Computed properties of ZrNiAgAl (P-6m2)

This crystal was derived from ZrNiAuAl (P-6m2) by replacing Au by Ag.

Structure relaxed by r2SCAN in our DFT code. Also run on that structure: the hybrid HSE06 (our DFT code). Relaxed separately: PBEsol (our DFT code).

Computing times, on virtual CPUs of a shared AMD EPYC server
Method | k-points | One run
r2SCAN (our DFT code) | 10×10×5 | 58 s on 1 CPU
PBEsol (our DFT code) | 10×10×5 | 44 s on 1 CPU
OFR2 (VASP) | 10×10×5 | not given
r2SCAN+rVV10 (our DFT code) | 10×10×5 | 35 s on 1 CPU
HSE06 (our DFT code) | 8×8×4 | 46 s on 6 CPUs
HSEsol (our DFT code) | 8×8×4 | 42 s on 6 CPUs
One run is the wall time to compute the 8-atom cell from scratch, at fixed geometry with those k-points, plus any analysis of its bands, orbitals and charges, which differs between methods.

The properties listed below are for a state with no moment on Ni. The resistivity is only the part that phonons cause in a perfect, ordered crystal, by the Boltzmann equation with harmonic phonons and no thermal expansion. In tests, half of 74 compounds measured 1.1 to 2 times r2SCAN's value, or 1.2 to 2.1 times PBEsol's, in part from their defects. A quarter measured more, carbides often several times as much, and a few about a third less than was computed. The mean over directions is the inverse of the mean conductivity, and is near a polycrystal's value. HSE06 tends to make a metal's bands too wide and its moments too large, so a GGA is often nearer to measurement. The density of states is a broadened average over interpolated bands, and can be 20% or more from the value at the Fermi level itself.

The crystal is hexagonal (P-6m2). Its primitive cell in fractional coordinates:
a, b, c = 4.282, 4.282, 8.305 Å; α, β, γ = 90°, 90°, 120°
Al 0.6667 0.3333 0.2948
Al 0.6667 0.3333 0.7052
Ni 0 0 0.3304
Ni 0 0 0.6696
Zr 0 0 0
Zr 0.3333 0.6667 0.5
Ag 0.3333 0.6667 0.1663
Ag 0.3333 0.6667 0.8337

Property | r2SCAN | HSE06 | PBEsol
Formation energy (eV/atom) | −0.342 | n/a | −0.370
Volume per atom (Å³) | 16.48 | n/a | 16.18
Resistivity from phonons at 300 K (mean over directions), in μΩ cm | 49.5 | n/a | 48.8
Bulk modulus (GPa) | n/a | n/a | 141
Density of states at E_F (states/eV per atom) | 0.52 | 0.43 | 0.57

It has no band gap in r2SCAN, and the states at the Fermi level are mainly Zr d and Ni d. It has none in HSE06 or HSEsol either.

At 0 K, r2SCAN finds no imaginary vibration in a supercell of 256 atoms.